Pb4PtSe2Te3 (I4mm)

This crystal was modelled from Pb4SnSe2Te3 (I4mm; itself made from PbTe by substitution) by replacing Sn by Mg, then replacing Mg by Pt.

How was it computed?
The geometry is from r2SCAN (our DFT code, 500 eV cutoff) under symmetry constraints. Values from PBEsol (our DFT code) and the machine-learned potential PET-OMat-S follow a separate relaxation.

Computing times, on virtual CPUs of a shared AMD EPYC server
Method | k-points | One run
r2SCAN (our DFT code) | 8×8×8 | 2.3 min on 2 CPUs
r2SCAN (VASP) | 8×8×8 | not given
PBEsol (our DFT code) | 8×8×8 | 2.4 min on 1 CPU
r2SCAN+rVV10 (our DFT code) | 8×8×8 | 63 s on 2 CPUs
HISS (our DFT code) | 4×4×4 | 90 s on 4 CPUs
HSE06 (our DFT code) | 4×4×4 | 75 s on 4 CPUs
PET-OMat-S | n/a | under 1 s on 1 CPU
One run is the wall time to compute the 10-atom cell from scratch, at fixed geometry with those k-points, plus any analysis of its bands, orbitals and charges, which differs between methods.

A machine-learned potential finds that this structure, once disturbed, distorts and gains at least 44 meV per atom. The density of states is a broadened average over interpolated bands, and can be 20% or more from the value at the Fermi level itself.

What does the calculation predict?
Property | r2SCAN | PBEsol | PET-OMat-S
Formation energy (eV/atom) | −0.380 | −0.280 | −0.318
Volume per atom (Å³) | 29.83 | 28.35 | 30.77
Density of states at E_F (states/eV per atom) | 0.23 | 0.25 | n/a

It has no band gap in r2SCAN, and the states at the Fermi level are mainly Pb p, Te p and Pt d.

What is known of its stability?
At 0 K, PET-OMat-S finds it unstable, with imaginary vibration at the zone centre (down to 37i cm⁻¹).

Where are the atoms?
The crystal is tetragonal (I4mm). Its primitive cell in POSCAR format:
Pb4PtSe2Te3
1.0
0 -4.3684 0
-4.3684 0 0
2.1842 -2.1842 -15.6303
Se Pt Te Pb
2 1 3 4
Direct
0.5923 0.4077 0.8154
0.3858 0.6142 0.2285
0.3047 0.6953 0.3905
0.0048 0.9952 0.9905
0.2217 0.7783 0.5567
0.7994 0.2006 0.4012
0.1024 0.8976 0.7952
0.6964 0.3036 0.6072
0.8964 0.1036 0.2073
0.4962 0.5038 0.0076